Relaxed structures: Ga3Al4As7

One point defect at a time was put into Ga3Al4As7: As-on-Al antisite (site 2 of 2); As vacancy (site 2 of 3); As vacancy (site 3 of 3). The perfect cell has 28 atoms. Its lattice was held, and the atoms relaxed.

Ga3Al4As7 (R3), relaxed in r2SCAN (VASP):
{"group": "R3", "cell": {"a": 10.613, "c": 9.826}, "sites": [["Al", "3a", 0, 0, 0.7148], ["Al", "9b", 0.0476, 0.8099, 0.3808], ["As", "3a", 0, 0, 0.4647], ["As", "9b", 0.0477, 0.8092, 0.131], ["As", "9b", 0.143, 0.4285, 0.4641], ["Ga", "9b", 0.143, 0.4289, 0.7142]]}

Ga3Al4As7 (R3), relaxed in PBEsol (GPAW):
{"group": "R3", "cell": {"a": 10.64, "c": 9.849}, "sites": [["Al", "3a", 0, 0, 0.7145], ["Al", "9b", 0.0476, 0.8099, 0.3809], ["As", "3a", 0, 0, 0.4646], ["As", "9b", 0.0478, 0.8091, 0.1312], ["As", "9b", 0.1433, 0.4286, 0.4639], ["Ga", "9b", 0.143, 0.4287, 0.7143]]}

A neutral As-on-Al antisite (site 2 of 2) in Ga3Al4As7 (R3), 28-atom cell, relaxed in r2SCAN (VASP):
28
Lattice="0 -6.1275 -6.5509 5.3065 -3.0637 6.5509 -5.3065 -3.0637 6.5509" pbc="T T T"
As 1.508 -7.864 -2.809
Al 0.746 -3.914 -2.794
As -0.119 -6.002 -1.92
Ga -3.03 -8.735 0.456
Ga 3.809 -7.442 0.486
Al -0.014 -6.119 0.499
Ga -0.78 -2.199 0.456
As 1.525 -1.767 1.144
As 3.035 -9.629 1.283
As -0.752 -8.325 1.274
As -4.536 -6.997 1.308
As 2.273 -5.697 1.276
As -1.525 -4.376 1.308
Al 3.006 -9.625 3.733
Ga -0.755 -8.286 3.724
Ga 2.296 -5.722 3.725
Ga -1.531 -4.387 3.755
As -1.393 -10.48 4.598
As 1.508 -7.885 4.561
As -2.286 -6.579 4.556
As 4.541 -5.231 4.558
As 0.739 -4.055 4.594
As -3.017 -2.621 4.557
Al 1.517 -7.879 7.016
Al -2.248 -6.591 6.999
Al 0.762 -3.956 7.032
As 0.004 -6.138 7.85
Al 0.025 -6.133 10.3

A neutral As-on-Al antisite (site 2 of 2) in Ga3Al4As7 (R3), 28-atom cell, relaxed in PBEsol (GPAW):
28
Lattice="0 -6.1432 -6.5659 5.3202 -3.0716 6.5659 -5.3202 -3.0716 6.5659" pbc="T T T"
As 1.509 -7.881 -2.813
Al 0.75 -3.923 -2.799
As -0.11 -6.029 -1.932
Ga -3.039 -8.757 0.459
Ga 3.815 -7.462 0.486
Al -0.014 -6.136 0.497
Ga -0.779 -2.206 0.459
As 1.533 -1.773 1.165
As 3.041 -9.655 1.288
As -0.751 -8.346 1.272
As -4.55 -7.012 1.312
As 2.276 -5.709 1.275
As -1.529 -4.391 1.308
Al 3.012 -9.651 3.742
Ga -0.757 -8.309 3.731
Ga 2.302 -5.737 3.733
Ga -1.535 -4.395 3.766
As -1.412 -10.512 4.601
As 1.513 -7.907 4.574
As -2.292 -6.594 4.571
As 4.556 -5.245 4.568
As 0.747 -4.051 4.602
As -3.032 -2.625 4.568
Al 1.522 -7.9 7.032
Al -2.251 -6.607 7.018
Al 0.766 -3.965 7.046
As 0.006 -6.153 7.865
Al 0.022 -6.15 10.32

A neutral As vacancy (site 2 of 3) in Ga3Al4As7 (R3), 28-atom cell, relaxed in r2SCAN (VASP):
27
Lattice="0 -6.1275 -6.5509 5.3065 -3.0637 6.5509 -5.3065 -3.0637 6.5509" pbc="T T T"
Al 1.525 -7.83 -2.816
Al 0.662 -3.972 -2.801
As -0.168 -6.208 -2.011
Ga -3.133 -8.764 0.157
Al -0.025 -6.174 0.449
Ga 3.783 -7.417 0.51
Ga -0.744 -2.152 0.464
As -0.859 -8.334 1.238
As -1.549 -4.367 1.234
As 2.997 -9.632 1.299
As -4.552 -7.019 1.294
As 2.244 -5.677 1.296
As 1.521 -1.721 1.289
Ga -1.288 -4.68 3.609
Ga -0.768 -8.296 3.726
Al 2.742 -9.877 3.758
Ga 2.382 -5.659 3.754
As -1.474 -10.49 4.595
As 1.528 -7.867 4.569
As -2.345 -6.598 4.627
As 4.687 -5.082 4.559
As 0.788 -3.918 4.577
Al 1.444 -7.876 7.037
Al 0.724 -3.935 7.039
Al -2.249 -6.54 7.114
As 0.035 -6.097 7.949
Al 0.435 -5.827 10.45

A neutral As vacancy (site 2 of 3) in Ga3Al4As7 (R3), 28-atom cell, relaxed in PBEsol (GPAW):
27
Lattice="0 -6.1432 -6.5659 5.3202 -3.0716 6.5659 -5.3202 -3.0716 6.5659" pbc="T T T"
Al 1.536 -7.845 -2.821
Al 0.659 -3.986 -2.803
As -0.178 -6.228 -2.018
Ga -3.15 -8.786 0.104
Ga 3.798 -7.433 0.518
Al -0.029 -6.194 0.452
Ga -0.743 -2.162 0.46
As -0.882 -8.362 1.225
As -1.561 -4.38 1.226
As 3.006 -9.66 1.311
As -4.549 -7.044 1.294
As 2.245 -5.689 1.298
As 1.531 -1.711 1.286
Ga -1.322 -4.668 3.627
Ga -0.774 -8.32 3.727
Al 2.747 -9.925 3.776
Ga 2.389 -5.667 3.763
As -1.464 -10.531 4.607
As 1.536 -7.892 4.571
As -2.358 -6.622 4.649
As 4.708 -5.081 4.559
As 0.788 -3.923 4.589
Al 1.437 -7.894 7.047
Al -2.249 -6.553 7.144
Al 0.726 -3.945 7.06
As 0.041 -6.111 7.994
Al 0.479 -5.842 10.501

A neutral As vacancy (site 3 of 3) in Ga3Al4As7 (R3), 28-atom cell, relaxed in r2SCAN (VASP):
{"group": "R3", "cell": {"a": 10.613, "c": 19.653}, "sites": [["Al", "3a", 0, 0, 0.3484], ["Al", "3a", 0, 0, 0.8569], ["Al", "9b", 0.1411, 0.4278, 0.3582], ["Al", "9b", 0.1621, 0.4538, 0.8609], ["As", "3a", 0, 0, 0.7321], ["As", "9b", 0.0469, 0.8121, 0.3964], ["As", "9b", 0.0533, 0.8093, 0.8976], ["As", "9b", 0.1408, 0.4217, 0.2326], ["As", "9b", 0.1453, 0.4323, 0.7345], ["Ga", "9b", 0.0463, 0.8095, 0.0228], ["Ga", "9b", 0.0505, 0.8125, 0.5236]]}

A neutral As vacancy (site 3 of 3) in Ga3Al4As7 (R3), 28-atom cell, relaxed in PBEsol (GPAW):
{"group": "R3", "cell": {"a": 10.64, "c": 19.698}, "sites": [["Al", "3a", 0, 0, 0.3444], ["Al", "3a", 0, 0, 0.8567], ["Al", "9b", 0.1406, 0.4273, 0.3587], ["Al", "9b", 0.1662, 0.4592, 0.862], ["As", "3a", 0, 0, 0.732], ["As", "9b", 0.0466, 0.8135, 0.3959], ["As", "9b", 0.0546, 0.8094, 0.8971], ["As", "9b", 0.1401, 0.4202, 0.2329], ["As", "9b", 0.1455, 0.433, 0.7354], ["Ga", "9b", 0.0459, 0.809, 0.0227], ["Ga", "9b", 0.051, 0.8132, 0.5234]]}
